Relaxed structures: HfZrO4

In HfZrO4, one Zr atom in 4 was replaced by Ti or Cu. All runs used one cell of 24 atoms, in which the atoms and the lattice relaxed.

Ti substituting for Zr in HfZrO4 (Cmmm), 1 in 4, relaxed in r2SCAN (VASP):
{"group": "Immm", "cell": {"a": 6.797, "b": 6.809, "c": 12.787}, "sites": [["Hf", "4j", 0, 0.5, 0.1237], ["Hf", "4j", 0, 0.5, 0.3762], ["O", "4g", 0, 0.3057, 0], ["O", "4h", 0, 0.2992, 0.5], ["O", "8l", 0, 0.3073, 0.2496], ["O", "8m", 0.1919, 0, 0.3839], ["O", "8m", 0.1962, 0, 0.1271], ["Ti", "2c", 0, 0, 0.5], ["Zr", "2a", 0, 0, 0], ["Zr", "4i", 0, 0, 0.2543]]}

Ti substituting for Zr in HfZrO4 (Cmmm), 1 in 4, relaxed in PBEsol (VASP):
{"group": "Immm", "cell": {"a": 6.783, "b": 6.796, "c": 12.737}, "sites": [["Hf", "4j", 0, 0.5, 0.1238], ["Hf", "4j", 0, 0.5, 0.3763], ["O", "4g", 0, 0.3054, 0], ["O", "4h", 0, 0.2988, 0.5], ["O", "8l", 0, 0.3069, 0.2497], ["O", "8m", 0.1918, 0, 0.384], ["O", "8m", 0.1958, 0, 0.1272], ["Ti", "2c", 0, 0, 0.5], ["Zr", "2a", 0, 0, 0], ["Zr", "4i", 0, 0, 0.2544]]}

Cu substituting for Zr in HfZrO4 (Cmmm), 1 in 4, spin-polarized, relaxed in r2SCAN (VASP):
{"group": "Immm", "cell": {"a": 6.789, "b": 6.827, "c": 12.763}, "sites": [["Cu", "2c", 0, 0, 0.5], ["Hf", "4j", 0, 0.5, 0.1227], ["Hf", "4j", 0, 0.5, 0.3765], ["O", "4g", 0, 0.3047, 0], ["O", "4h", 0, 0.3042, 0.5], ["O", "8l", 0, 0.3073, 0.2486], ["O", "8m", 0.193, 0, 0.384], ["O", "8m", 0.1957, 0, 0.1279], ["Zr", "2a", 0, 0, 0], ["Zr", "4i", 0, 0, 0.2564]]}

Cu substituting for Zr in HfZrO4 (Cmmm), 1 in 4, spin-polarized, relaxed in PBEsol (VASP) (doubtful):
{"group": "Immm", "cell": {"a": 6.761, "b": 6.824, "c": 12.72}, "sites": [["Cu", "2c", 0, 0, 0.5], ["Hf", "4j", 0, 0.5, 0.1224], ["Hf", "4j", 0, 0.5, 0.3757], ["O", "4g", 0, 0.3041, 0], ["O", "4h", 0, 0.3083, 0.5], ["O", "8l", 0, 0.3068, 0.248], ["O", "8m", 0.1913, 0, 0.3856], ["O", "8m", 0.1948, 0, 0.1285], ["Zr", "2a", 0, 0, 0], ["Zr", "4i", 0, 0, 0.2559]]}
